Computed properties of MgCd2Ti3Ru3Ir3 (Imm2)

This crystal was built from MgTiRuIr (F-43m) by replacing 66.7% of the Mg by Cd in an ordered pattern.

How was it computed?
Structure relaxed by r2SCAN in our DFT code. Relaxed separately: PBEsol (our DFT code) and the machine-learned potential MACE-MPA-0.

Computing times, on virtual CPUs of a shared AMD EPYC server
Method | k-points | One run
r2SCAN (our DFT code) | 7×7×7 | 2.6 min on 1 CPU
PBEsol (our DFT code) | 7×7×7 | 1.7 min on 1 CPU
LAK (VASP) | 7×7×7 | not given
MACE-MPA-0 | n/a | under 1 s on 1 CPU
One run is the wall time to compute the 12-atom cell from scratch, at fixed geometry with those k-points, plus any analysis of its bands, orbitals and charges, which differs between methods.

The density of states is a broadened average over interpolated bands, and can be 20% or more from the value at the Fermi level itself.

What does the calculation predict?
Property | Method and value
Formation energy (eV/atom) | r2SCAN gives −0.425, PBEsol gives −0.332, MACE-MPA-0 gives −0.370
Volume per atom (Å³) | r2SCAN gives 15.09, PBEsol gives 14.85, MACE-MPA-0 gives 15.42
Bulk modulus (GPa) | PBEsol gives 212, MACE-MPA-0 gives 187
Density of states within 0.4 eV of E_F (states/eV per atom) | r2SCAN gives 0.73, PBEsol gives 0.81
Shear modulus (GPa) | PBEsol gives 78, MACE-MPA-0 gives 68

It has no band gap in r2SCAN.

What is known of its stability?
At 0 K, r2SCAN finds no imaginary vibration at the zone centre. Its r2SCAN energy of mixing from MgTiRuIr and CdTiRuIr in the F-43m structure is −4 meV/atom.

Where are the atoms?
data_MgCd2Ti3Ru3Ir3
_symmetry_space_group_name_H-M 'Imm2'
_symmetry_Int_Tables_number 44
_cell_length_a 4.392
_cell_length_b 13.189
_cell_length_c 6.255
_cell_angle_alpha 90
_cell_angle_beta 90
_cell_angle_gamma 90
loop_
_atom_site_label
_atom_site_fract_x
_atom_site_fract_y
_atom_site_fract_z
Cd1 0 0.3344 0.9998
Mg1 0 0 0.0004
Ti1 0 0.3321 0.5001
Ti2 0 0 0.4997
Ru1 0 0.1635 0.2445
Ru2 0 0.5 0.2599
Ir1 0 0.163 0.7563
Ir2 0.5 0 0.2386